Relaxed structures: SrMgYTaO6

In SrMgYTaO6, every Mg atom was replaced by Ni, Zn or Cd. Each began in the structure of SrMgYTaO6, and the atoms and the lattice relaxed within its symmetry.

SrMgYTaO6 (F-43m), unstable to distortion according to a learned potential, relaxed in SCAN+rVV10 (VASP):
{"group": "F-43m", "cell": {"a": 7.849}, "sites": [["Mg", "4c", 0.25, 0.25, 0.25], ["O", "24g", 0.0012, 0.25, 0.75], ["Sr", "4a", 0, 0, 0], ["Ta", "4d", 0.25, 0.25, 0.75], ["Y", "4b", 0, 0, 0.5]]}

SrMgYTaO6 (F-43m), unstable to distortion according to a learned potential, relaxed in vdW-DF-cx (SIESTA):
{"group": "F-43m", "cell": {"a": 7.894}, "sites": [["Mg", "4c", 0.25, 0.25, 0.25], ["O", "24g", 0.0018, 0.25, 0.75], ["Sr", "4a", 0, 0, 0], ["Ta", "4d", 0.25, 0.25, 0.75], ["Y", "4b", 0, 0, 0.5]]}

SrNiYTaO6 (F-43m), spin-polarized, unstable to distortion according to a learned potential, relaxed in PBEsol (GPAW):
{"group": "F-43m", "cell": {"a": 7.824}, "sites": [["Ni", "4c", 0.25, 0.25, 0.25], ["O", "24g", 0.0002, 0.25, 0.75], ["Sr", "4a", 0, 0, 0], ["Ta", "4d", 0.25, 0.25, 0.75], ["Y", "4b", 0, 0, 0.5]]}

SrNiYTaO6 (F-43m), spin-polarized, unstable to distortion according to a learned potential, relaxed in r2SCAN (VASP):
{"group": "F-43m", "cell": {"a": 7.868}, "sites": [["Ni", "4c", 0.25, 0.25, 0.25], ["O", "24g", 0.0013, 0.25, 0.75], ["Sr", "4a", 0, 0, 0], ["Ta", "4d", 0.25, 0.25, 0.75], ["Y", "4b", 0, 0, 0.5]]}

SrNiYTaO6 (F-43m), spin-polarized, unstable to distortion according to a learned potential, relaxed in SCAN+rVV10 (VASP):
{"group": "F-43m", "cell": {"a": 7.837}, "sites": [["Ni", "4c", 0.25, 0.25, 0.25], ["O", "24g", 0.0012, 0.25, 0.75], ["Sr", "4a", 0, 0, 0], ["Ta", "4d", 0.25, 0.25, 0.75], ["Y", "4b", 0, 0, 0.5]]}

SrZnYTaO6 (F-43m), unstable to distortion according to a learned potential, relaxed in HSE06 (VASP):
{"group": "F-43m", "cell": {"a": 7.934}, "sites": [["O", "24g", 0.0042, 0.25, 0.75], ["Sr", "4a", 0, 0, 0], ["Ta", "4d", 0.25, 0.25, 0.75], ["Y", "4b", 0, 0, 0.5], ["Zn", "4c", 0.25, 0.25, 0.25]]}

SrZnYTaO6 (F-43m), unstable to distortion according to a learned potential, relaxed in PBEsol (GPAW):
{"group": "F-43m", "cell": {"a": 7.907}, "sites": [["O", "24g", 0.0028, 0.25, 0.75], ["Sr", "4a", 0, 0, 0], ["Ta", "4d", 0.25, 0.25, 0.75], ["Y", "4b", 0, 0, 0.5], ["Zn", "4c", 0.25, 0.25, 0.25]]}

SrZnYTaO6 (F-43m), unstable to distortion according to a learned potential, relaxed in r2SCAN (VASP):
{"group": "F-43m", "cell": {"a": 7.937}, "sites": [["O", "24g", 0.0034, 0.25, 0.75], ["Sr", "4a", 0, 0, 0], ["Ta", "4d", 0.25, 0.25, 0.75], ["Y", "4b", 0, 0, 0.5], ["Zn", "4c", 0.25, 0.25, 0.25]]}

SrZnYTaO6 (F-43m), unstable to distortion according to a learned potential, relaxed in SCAN+rVV10 (VASP):
{"group": "F-43m", "cell": {"a": 7.909}, "sites": [["O", "24g", 0.0034, 0.25, 0.75], ["Sr", "4a", 0, 0, 0], ["Ta", "4d", 0.25, 0.25, 0.75], ["Y", "4b", 0, 0, 0.5], ["Zn", "4c", 0.25, 0.25, 0.25]]}

SrCdYTaO6 (F-43m), unstable to distortion according to a learned potential, relaxed in PBEsol (GPAW):
{"group": "F-43m", "cell": {"a": 8.195}, "sites": [["Cd", "4c", 0.25, 0.25, 0.25], ["O", "24g", 0.0118, 0.25, 0.75], ["Sr", "4a", 0, 0, 0], ["Ta", "4d", 0.25, 0.25, 0.75], ["Y", "4b", 0, 0, 0.5]]}

SrCdYTaO6 (F-43m), unstable to distortion according to a learned potential, relaxed in r2SCAN (VASP):
{"group": "F-43m", "cell": {"a": 8.237}, "sites": [["Cd", "4c", 0.25, 0.25, 0.25], ["O", "24g", 0.0127, 0.25, 0.75], ["Sr", "4a", 0, 0, 0], ["Ta", "4d", 0.25, 0.25, 0.75], ["Y", "4b", 0, 0, 0.5]]}

SrCdYTaO6 (F-43m), unstable to distortion according to a learned potential, relaxed in SCAN+rVV10 (VASP):
{"group": "F-43m", "cell": {"a": 8.205}, "sites": [["Cd", "4c", 0.25, 0.25, 0.25], ["O", "24g", 0.0127, 0.25, 0.75], ["Sr", "4a", 0, 0, 0], ["Ta", "4d", 0.25, 0.25, 0.75], ["Y", "4b", 0, 0, 0.5]]}

SrCdYTaO6 (F-43m), unstable to distortion according to a learned potential, relaxed in vdW-DF-cx (SIESTA):
{"group": "F-43m", "cell": {"a": 8.224}, "sites": [["Cd", "4c", 0.25, 0.25, 0.25], ["O", "24g", 0.0124, 0.25, 0.75], ["Sr", "4a", 0, 0, 0], ["Ta", "4d", 0.25, 0.25, 0.75], ["Y", "4b", 0, 0, 0.5]]}

SrCdYTaO6 (F-43m), held on the lattice of SrMgYTaO6, relaxed in HSE06 (VASP):
{"group": "F-43m", "cell": {"a": 7.873}, "sites": [["Cd", "4c", 0.25, 0.25, 0.25], ["O", "24g", 0.0099, 0.25, 0.75], ["Sr", "4a", 0, 0, 0], ["Ta", "4d", 0.25, 0.25, 0.75], ["Y", "4b", 0, 0, 0.5]]}

SrCdYTaO6 (F-43m), held on the lattice of SrMgYTaO6, relaxed in PBEsol (GPAW):
{"group": "F-43m", "cell": {"a": 7.864}, "sites": [["Cd", "4c", 0.25, 0.25, 0.25], ["O", "24g", 0.0089, 0.25, 0.75], ["Sr", "4a", 0, 0, 0], ["Ta", "4d", 0.25, 0.25, 0.75], ["Y", "4b", 0, 0, 0.5]]}

SrCdYTaO6 (F-43m), held on the lattice of SrMgYTaO6, relaxed in r2SCAN (VASP):
{"group": "F-43m", "cell": {"a": 7.88}, "sites": [["Cd", "4c", 0.25, 0.25, 0.25], ["O", "24g", 0.0096, 0.25, 0.75], ["Sr", "4a", 0, 0, 0], ["Ta", "4d", 0.25, 0.25, 0.75], ["Y", "4b", 0, 0, 0.5]]}

SrCdYTaO6 (F-43m), held on the lattice of SrMgYTaO6, relaxed in SCAN+rVV10 (VASP):
{"group": "F-43m", "cell": {"a": 7.849}, "sites": [["Cd", "4c", 0.25, 0.25, 0.25], ["O", "24g", 0.0096, 0.25, 0.75], ["Sr", "4a", 0, 0, 0], ["Ta", "4d", 0.25, 0.25, 0.75], ["Y", "4b", 0, 0, 0.5]]}
